Relaxed structures: Bi2InSbTe6

Biaxial strain was applied to Bi2InSbTe6 in the (0001) plane. Positive strain is tensile. Indices refer to the conventional cell of the ordered crystal (R3m). The atoms and the rest of the lattice relaxed, so that the only stress is the imposed one.

Bi2InSbTe6 (R3m), -2.4% biaxial strain in the (0001) plane, relaxed in PBE+D3(BJ) (VASP):
{"group": "R3m", "cell": {"a": 4.223, "c": 61.117}, "sites": [["Bi", "3a", 0, 0, 0.6991], ["Bi", "3a", 0, 0, 0.8016], ["In", "3a", 0, 0, 0.201], ["Sb", "3a", 0, 0, 0.299], ["Te", "3a", 0, 0, 0.1052], ["Te", "3a", 0, 0, 0.3957], ["Te", "3a", 0, 0, 0.503], ["Te", "3a", 0, 0, 0.6041], ["Te", "3a", 0, 0, 0.8931], ["Te", "3a", 0, 0, 0.9983]]}

Bi2InSbTe6 (R3m), -1.2% biaxial strain in the (0001) plane, relaxed in PBE+D3(BJ) (VASP):
{"group": "R3m", "cell": {"a": 4.275, "c": 60.322}, "sites": [["Bi", "3a", 0, 0, 0.6991], ["Bi", "3a", 0, 0, 0.8016], ["In", "3a", 0, 0, 0.2012], ["Sb", "3a", 0, 0, 0.2988], ["Te", "3a", 0, 0, 0.1052], ["Te", "3a", 0, 0, 0.3957], ["Te", "3a", 0, 0, 0.503], ["Te", "3a", 0, 0, 0.604], ["Te", "3a", 0, 0, 0.8932], ["Te", "3a", 0, 0, 0.9983]]}

Bi2InSbTe6 (R3m), +1.2% biaxial strain in the (0001) plane, relaxed in PBE+D3(BJ) (VASP):
{"group": "R3m", "cell": {"a": 4.378, "c": 58.656}, "sites": [["Bi", "3a", 0, 0, 0.1985], ["Bi", "3a", 0, 0, 0.3009], ["In", "3a", 0, 0, 0.7984], ["Sb", "3a", 0, 0, 0.7015], ["Te", "3a", 0, 0, 0.0018], ["Te", "3a", 0, 0, 0.1065], ["Te", "3a", 0, 0, 0.3963], ["Te", "3a", 0, 0, 0.4971], ["Te", "3a", 0, 0, 0.6043], ["Te", "3a", 0, 0, 0.8947]]}

Bi2InSbTe6 (R3m), +2.4% biaxial strain in the (0001) plane, relaxed in PBE+D3(BJ) (VASP):
{"group": "R3m", "cell": {"a": 4.43, "c": 57.755}, "sites": [["Bi", "3a", 0, 0, 0.699], ["Bi", "3a", 0, 0, 0.8015], ["In", "3a", 0, 0, 0.2019], ["Sb", "3a", 0, 0, 0.2983], ["Te", "3a", 0, 0, 0.1053], ["Te", "3a", 0, 0, 0.3957], ["Te", "3a", 0, 0, 0.503], ["Te", "3a", 0, 0, 0.6035], ["Te", "3a", 0, 0, 0.8937], ["Te", "3a", 0, 0, 0.9981]]}

Bi2InSbTe6 (R3m), +2.4% biaxial strain in the (0001) plane, other dimensions held, relaxed in PBE+D3(BJ) (VASP):
{"group": "R3m", "cell": {"a": 4.43, "c": 59.509}, "sites": [["Bi", "3a", 0, 0, 0.6988], ["Bi", "3a", 0, 0, 0.8017], ["In", "3a", 0, 0, 0.2013], ["Sb", "3a", 0, 0, 0.2991], ["Te", "3a", 0, 0, 0.1061], ["Te", "3a", 0, 0, 0.3948], ["Te", "3a", 0, 0, 0.5026], ["Te", "3a", 0, 0, 0.6049], ["Te", "3a", 0, 0, 0.8925], ["Te", "3a", 0, 0, 0.9983]]}
